Computed properties of RbNaLi2Te2 (P4mm)

RbNaLi2Te2 was derived from RbNaLi2S2 (P4mm) by replacing S by Te.

The geometry is from r2SCAN (VASP, 520 eV cutoff) under symmetry constraints. Values from PBEsol (Quantum ESPRESSO) follow a separate relaxation.

Computing times, on virtual CPUs of a shared Intel Xeon server
Method | k-points | One run
r2SCAN (VASP) | 6×6×3 | not given
PBEsol (Quantum ESPRESSO) | 6×6×3 | not given
TASK (GPAW) | 6×6×3 | 74 s on 2 CPUs
r2SCAN+D3(BJ) (GPAW) | 6×6×3 | 72 s on 2 CPUs
HSE06 (VASP) | 3×3×2 | not given
HSE12 (VASP) | 3×3×2 | not given
One run is the wall time to compute the 6-atom cell from scratch, at fixed geometry with those k-points, plus any analysis of its bands, orbitals and charges, which differs between methods.

Spin-orbit coupling is left out of the gap, though the crystal holds Te. A mobility here is the drift mobility that phonons alone allow, with no impurities, defects or alloy disorder; a Hall mobility can be 0.6 to 2 times that. It is from the Boltzmann equation at the r2SCAN geometry, with bands fitted to a separate HSE06 run and spin–orbit coupling added. The phonons and couplings are PBEsol's, as the program for them takes no meta-GGA. The phonons are adjusted to match the speeds of sound and zone-centre vibrations of r2SCAN (VASP), and PBEsol's permittivity is lowered by a rule tuned to measured ones. In tests with r2SCAN the mobility was 0.7 to 1.2 times the highest measured one for the purest crystals (Si, Ge, GaAs and InP). Across 33 crystals this ratio was typically 1.3, as it was with PBEsol, and between 0.8 and 5 in four cases out of five. A change of under about 10% can be numerical.

{"space_group": "P4mm (No. 99)", "abc_angstrom": [4.678, 4.678, 8.36], "angles": [90, 90, 90], "sites": [["Li", "2c", 0, 0.5, 0.6375], ["Na", "1b", 0.5, 0.5, 0.3739], ["Te", "1a", 0, 0, 0.4305], ["Te", "1b", 0.5, 0.5, 0.8129], ["Rb", "1a", 0, 0, 0.9945]]}

Property | Method and value
Band gap (eV) | r2SCAN gives 2.45, PBEsol gives 1.86
Formation energy (eV/atom) | r2SCAN gives −1.196, PBEsol gives −1.004
Volume per atom (Å³) | r2SCAN gives 30.49, PBEsol gives 29.30
Electron mobility at 300 K (mean over directions), in cm²/(V s) | r2SCAN gives 83.7

In r2SCAN the gap is nearly direct; the valence edge is mainly Te p; the conduction edge is mainly Te s and Na s. TASK in the program GPAW disagrees on the band gap, giving 4.27 eV.

At 0 K, r2SCAN finds no imaginary vibration at the zone centre, though the machine-learned potential PET-OMat-S finds almost no stiffness against one strain.